Relaxed structures: GeSb4Te7

In GeSb4Te7, one Ge atom in 4 was replaced by C, Ti or Ir. All runs used one cell of 48 atoms, in which the atoms and the lattice relaxed.

C substituting for Ge in GeSb4Te7 (P-3m1), 1 in 4, relaxed in r2SCAN+rVV10:
48
Lattice="4.2532 -7.4024 -0.0112 4.2532 7.4024 0.0112 0 0.0359 24.0566" pbc="T T T"
Ge 2.133 -3.557 0.008
Ge 6.379 -3.557 0.008
C 4.256 -6.507 0.292
Te 1.88 1.239 1.506
Te 6.632 1.239 1.506
Te 4.256 4.993 1.63
Te 4.256 -2.435 1.684
Sb 4.256 2.691 3.415
Sb 4.256 -4.843 3.606
Sb 2.134 -1.138 3.703
Sb 6.378 -1.138 3.703
Te 2.188 3.704 5.273
Te 6.324 3.704 5.273
Te 4.256 -7.368 5.376
Te 4.256 -0.001 5.352
Te 4.256 -2.566 8.309
Te 2.135 1.152 8.33
Te 6.377 1.152 8.33
Te 4.256 4.853 8.342
Sb 4.256 -5 10.018
Sb 2.128 -1.307 10.032
Sb 6.384 -1.307 10.032
Sb 4.256 2.395 10.046
Te 4.256 -0.083 12.017
Te 2.129 3.618 12.022
Te 6.383 3.618 12.022
Te 4.256 7.311 12.024
Sb 4.256 -2.537 13.995
Sb 2.138 1.168 14.003
Sb 6.374 1.168 14.003
Sb 4.256 4.867 14.006
Te 4.256 -5.008 15.696
Te 2.131 -1.314 15.705
Te 6.381 -1.314 15.705
Te 4.256 2.376 15.717
Te 2.154 -3.697 18.68
Te 6.358 -3.697 18.68
Te 0.003 0.023 18.655
Te 4.256 -0.032 18.765
Sb 4.256 4.94 20.227
Sb 2.142 1.313 20.381
Sb 6.37 1.313 20.381
Sb 4.256 -2.322 20.679
Te 2.123 -1.176 22.409
Te 6.389 -1.176 22.409
Te 4.256 2.514 22.364
Te 4.256 -5.019 22.603
Ge 4.256 0.086 23.87

C substituting for Ge in GeSb4Te7 (P-3m1), 1 in 4, relaxed in rVV10:
48
Lattice="4.3568 -7.6012 -0.0146 4.3568 7.6012 0.0146 0 0.0481 23.8795" pbc="T T T"
Ge 2.179 -3.648 0.002
Ge 6.54 -3.648 0.002
C 4.36 -6.73 0.276
Te 1.908 1.234 1.531
Te 6.812 1.234 1.531
Te 4.36 -2.523 1.722
Te 4.36 5.107 1.666
Sb 4.36 2.764 3.505
Sb 4.36 -4.971 3.685
Sb 2.182 -1.168 3.768
Sb 6.537 -1.168 3.768
Te 4.36 0.008 5.433
Te 2.233 3.804 5.381
Te 6.487 3.804 5.381
Te 4.36 -7.578 5.465
Te 4.36 -2.62 8.153
Te 2.19 1.194 8.182
Te 6.53 1.194 8.182
Te 4.36 4.994 8.199
Sb 4.36 -5.105 9.883
Sb 2.181 -1.314 9.911
Sb 6.539 -1.314 9.911
Sb 4.36 2.489 9.921
Te 4.36 -0.079 11.929
Te 2.181 3.723 11.932
Te 6.538 3.723 11.932
Te 4.36 7.517 11.937
Sb 4.36 -2.576 13.94
Sb 4.36 5.023 13.948
Sb 2.192 1.228 13.958
Sb 6.528 1.228 13.958
Te 4.36 -5.126 15.666
Te 2.183 -1.337 15.67
Te 6.537 -1.337 15.67
Te 4.36 2.457 15.693
Te 2.21 -3.789 18.417
Te 6.509 -3.789 18.417
Te 4.36 7.619 18.398
Te 4.36 -0.02 18.484
Sb 4.36 5.089 19.995
Sb 2.191 1.358 20.129
Sb 6.528 1.358 20.129
Sb 4.36 -2.361 20.436
Te 4.36 2.569 22.148
Te 2.174 -1.209 22.198
Te 6.545 -1.209 22.198
Te 4.36 -5.192 22.387
Ge 4.36 0.106 23.706

Ti substituting for Ge in GeSb4Te7 (P-3m1), 1 in 4, spin-polarized, relaxed in r2SCAN+rVV10:
{"group": "P-3m1", "cell": {"a": 8.548, "c": 24.007}, "sites": [["Ge", "3e", 0, 0.5, 0], ["Sb", "2d", "1/3", "2/3", 0.1568], ["Sb", "2d", "1/3", "2/3", 0.4175], ["Sb", "6i", 0.1657, 0.3315, 0.8495], ["Sb", "6i", 0.1666, 0.3332, 0.5821], ["Te", "1b", 0, 0, 0.5], ["Te", "2c", 0, 0, 0.2217], ["Te", "2d", "1/3", "2/3", 0.6528], ["Te", "2d", "1/3", "2/3", 0.9312], ["Te", "3f", 0, 0.5, 0.5], ["Te", "6i", 0.0007, 0.5004, 0.7776], ["Te", "6i", 0.1622, 0.3244, 0.0664], ["Te", "6i", 0.1666, 0.3332, 0.3468], ["Ti", "1a", 0, 0, 0]]}

Ti substituting for Ge in GeSb4Te7 (P-3m1), 1 in 4, spin-polarized, relaxed in rVV10:
{"group": "P-3m1", "cell": {"a": 8.765, "c": 23.866}, "sites": [["Ge", "3e", 0, 0.5, 0], ["Sb", "2d", "1/3", "2/3", 0.1605], ["Sb", "2d", "1/3", "2/3", 0.4158], ["Sb", "6i", 0.1659, 0.3319, 0.844], ["Sb", "6i", 0.1665, 0.3331, 0.5843], ["Te", "1b", 0, 0, 0.5], ["Te", "2c", 0, 0, 0.2285], ["Te", "2d", "1/3", "2/3", 0.6564], ["Te", "2d", "1/3", "2/3", 0.9284], ["Te", "3f", 0, 0.5, 0.5], ["Te", "6i", 0.0001, 0.5001, 0.2281], ["Te", "6i", 0.1596, 0.3193, 0.0677], ["Te", "6i", 0.1666, 0.3333, 0.3437], ["Ti", "1a", 0, 0, 0]]}

Ir substituting for Ge in GeSb4Te7 (P-3m1), 1 in 4, relaxed in r2SCAN+rVV10:
{"group": "P-3m1", "cell": {"a": 8.517, "c": 24.055}, "sites": [["Ge", "3e", 0, 0.5, 0], ["Ir", "1a", 0, 0, 0], ["Sb", "2d", "1/3", "2/3", 0.1566], ["Sb", "2d", "1/3", "2/3", 0.4176], ["Sb", "6i", 0.1653, 0.3305, 0.8504], ["Sb", "6i", 0.1666, 0.3331, 0.5825], ["Te", "1b", 0, 0, 0.5], ["Te", "2c", 0, 0, 0.2216], ["Te", "2d", "1/3", "2/3", 0.6539], ["Te", "2d", "1/3", "2/3", 0.9313], ["Te", "3f", 0, 0.5, 0.5], ["Te", "6i", 0.0008, 0.5004, 0.7787], ["Te", "6i", 0.1537, 0.3074, 0.0626], ["Te", "6i", 0.1669, 0.3338, 0.3463]]}

Ir substituting for Ge in GeSb4Te7 (P-3m1), 1 in 4, relaxed in rVV10:
{"group": "P-3m1", "cell": {"a": 8.741, "c": 23.871}, "sites": [["Ge", "3e", 0, 0.5, 0], ["Ir", "1a", 0, 0, 0], ["Sb", "2d", "1/3", "2/3", 0.1605], ["Sb", "2d", "1/3", "2/3", 0.4156], ["Sb", "6i", 0.1653, 0.3305, 0.8457], ["Sb", "6i", 0.1665, 0.3331, 0.5846], ["Te", "1b", 0, 0, 0.5], ["Te", "2c", 0, 0, 0.2275], ["Te", "2d", "1/3", "2/3", 0.6575], ["Te", "2d", "1/3", "2/3", 0.929], ["Te", "3f", 0, 0.5, 0.5], ["Te", "6i", 0.0012, 0.5006, 0.227], ["Te", "6i", 0.1525, 0.3049, 0.0644], ["Te", "6i", 0.167, 0.3339, 0.343]]}
